Relaxed structures: PbS

In PbS, one S atom in 16 was replaced by N or I. All runs used one cell of 32 atoms, in which the atoms and the lattice relaxed.

N substituting for S in PbS (Fm-3m), 1 in 16, relaxed in r2SCAN (VASP):
{"group": "R3m", "cell": {"a": 16.777, "c": 10.333}, "sites": [["N", "3a", 0, 0, 0.4503], ["Pb", "3a", 0, 0, 0.9983], ["Pb", "9b", 0.0823, 0.1646, 0.6655], ["Pb", "9b", 0.1432, 0.0716, 0.35], ["Pb", "9b", 0.1667, 0.3334, 0.3309], ["Pb", "18c", 0.083, 0.4147, 0.6676], ["S", "9b", 0.0104, 0.5052, 0.4848], ["S", "9b", 0.0839, 0.1679, 0.1627], ["S", "9b", 0.1677, 0.0839, 0.834], ["S", "18c", 0.0013, 0.2501, 0.4995]]}

N substituting for S in PbS (Fm-3m), 1 in 16, relaxed in PBEsol (Quantum ESPRESSO):
{"group": "R3m", "cell": {"a": 16.566, "c": 10.153}, "sites": [["N", "3a", 0, 0, 0.535], ["Pb", "3a", 0, 0, 0.0012], ["Pb", "9b", 0.0722, 0.1444, 0.6476], ["Pb", "9b", 0.1614, 0.0807, 0.3376], ["Pb", "9b", 0.1668, 0.3335, 0.3359], ["Pb", "18c", 0.0012, 0.2513, 0.9993], ["S", "9b", 0.0836, 0.1673, 0.1681], ["S", "9b", 0.1672, 0.0836, 0.8372], ["S", "9b", 0.1711, 0.3422, 0.8466], ["S", "18c", 0.0841, 0.4168, 0.1689]]}

I substituting for S in PbS (Fm-3m), 1 in 16, relaxed in r2SCAN (VASP):
{"group": "Im-3m", "cell": {"a": 12.052}, "sites": [["I", "2a", 0, 0, 0], ["Pb", "8c", 0.25, 0.25, 0.25], ["Pb", "12d", 0, 0.25, 0.5], ["Pb", "12e", 0, 0, 0.2678], ["S", "6b", 0, 0, 0.5], ["S", "24h", 0, 0.2503, 0.2503]]}

I substituting for S in PbS (Fm-3m), 1 in 16, relaxed in PBEsol (Quantum ESPRESSO):
{"group": "Im-3m", "cell": {"a": 11.895}, "sites": [["I", "2a", 0, 0, 0], ["Pb", "8c", 0.25, 0.25, 0.25], ["Pb", "12d", 0, 0.25, 0.5], ["Pb", "12e", 0, 0, 0.2672], ["S", "6b", 0, 0, 0.5], ["S", "24h", 0, 0.2501, 0.2501]]}
